Magnetic moments of ZnMn2Si2 (Pmma)

The starting structure is that of CuCo2Ge2 (Pmma), with Co replaced by Mn, Ge replaced by Si, and Cu replaced by Zn.

Method
VASP relaxed the atoms and the lattice in PBE, with PBE PAW potentials (Si, Mn_pv, Zn), a 520 eV cutoff, Gaussian smearing of 0.1 eV and 5×4×3 k-points along the computed cell's own vectors. The spins are collinear and spin–orbit coupling is left out, so no moment has an orbital part. An atom's moment is the part within a sphere round it, so the atoms' moments needn't add up to the cell's. In a test, such moments on V to Ni lay typically 0.2 to 0.4 μB from measured ordered moments. In a test, a search of spin orders like the one below ended with antiparallel spins for three in four known antiferromagnets, and with parallel ones for seven in eight ferromagnets.

Computing times, on virtual CPUs of a shared Intel Xeon server
Method | k-points | Work | Runs | Total CPU time
PBE (VASP) | 5×4×3 | 1 cell of 20 atoms, relaxed | 9 | 2.9 h
A total includes any relaxation, mostly from another method's geometry, and further runs for band edges, spin states, other properties or references, whose cells and meshes can differ.

The PBE formation energy is against the pure elements, each relaxed by the same method, and has no fitted corrections. In a test on known compounds, such values lay typically 0.05 eV per atom from measured enthalpies, and over 0.18 in one case of ten. It doesn't show whether the crystal is stable against other compounds.

Structure
The crystal is orthorhombic (Pmma). Its 20-atom cell in POSCAR format:
ZnMn2Si2
1.0
-4.9659 0 0
0 0 -6.6077
0 -7.9353 0
Si Mn Zn
8 8 4
Direct
0.25 0.604 0
0.75 0.396 0
0.25 0.2023 0.75
0.75 0.7977 0.75
0.25 0.604 0.5
0.75 0.396 0.5
0.25 0.2023 0.25
0.75 0.7977 0.25
0.25 0.844 0.75
0.75 0.156 0.75
0 0.5 0.75
0.5 0.5 0.75
0.25 0.844 0.25
0.75 0.156 0.25
0 0.5 0.25
0.5 0.5 0.25
0.5 0 0
0 0 0
0.5 0 0.5
0 0 0.5

Spin moments in μB, in the same order of atoms:
PBE: 0.00 0.00 −0.06 −0.06 0.00 0.00 0.06 0.06 1.20 1.20 1.58 1.58 −1.20 −1.20 −1.58 −1.58 0.00 0.00 0.00 0.00

Results
Property | Method and value
Net spin moment of the 20-atom cell | PBE gives 0.00 μB
Formation energy | PBE gives −0.201 eV/atom
Volume | PBE gives 13.02 Å³ per atom

In PBE the state given has antiparallel spins that cancel, and no gap or one of under 0.1 eV. Its spins started with sizes of 4 μB on Mn. The cell was doubled to hold this order. The crystal was first relaxed from a start with parallel spins, and two other patterns of signs were then tried at that geometry. The lower lay 17 meV per atom of Mn below the first state, so it was relaxed in its turn and is the one given. The first had parallel spins, with a net moment of 10.98 μB for this cell. An order that wasn't tried may lie lower. The relaxation kept the symmetry of the atoms and their starting spins. Any distortions of under 0.02 Å were then averaged out.